Ru4Ge3Pb (R3)

This crystal was derived from Ru4Ge3Si (R3; itself made from RuGe by substitution) by replacing Si by Pb.

Structure relaxed by PBE in the program GPAW. Relaxed separately: the machine-learned potential PET-MAD-S 1.6+D3(BJ).

Computing times, on virtual CPUs of a shared server
Method | k-points | One run
PBE (GPAW) | 5×5×5 | 75 s on 2 CPUs
r2SCAN (VASP) | 5×5×5 | not given
PET-MAD-S 1.6+D3(BJ) | n/a | under 1 s on 1 CPU
One run is the wall time to compute the 8-atom cell from scratch, at fixed geometry with those k-points, plus any analysis of its bands, orbitals and charges, which differs between methods.

The crystal is trigonal (R3). Its primitive cell in fractional coordinates:
a, b, c = 5.025, 5.025, 5.025 Å; α, β, γ = 88.26°, 88.26°, 88.26°
Pb 0.9083 0.9083 0.9083
Ge 0.0878 0.5785 0.416
Ge 0.416 0.0878 0.5785
Ge 0.5785 0.416 0.0878
Ru 0.3816 0.8761 0.1382
Ru 0.1382 0.3816 0.8761
Ru 0.6135 0.6135 0.6135
Ru 0.8761 0.1382 0.3816

Method | Formation energy (eV/atom) | Volume per atom (Å³) | Bulk modulus (GPa)
PBE | −0.006 | 15.84 | n/a
PET-MAD-S 1.6+D3(BJ) | −0.036 | 15.32 | 148

It has no band gap in PBE.

At 0 K, PET-MAD-S 1.6+D3(BJ) finds no imaginary vibration in a supercell of 64 atoms.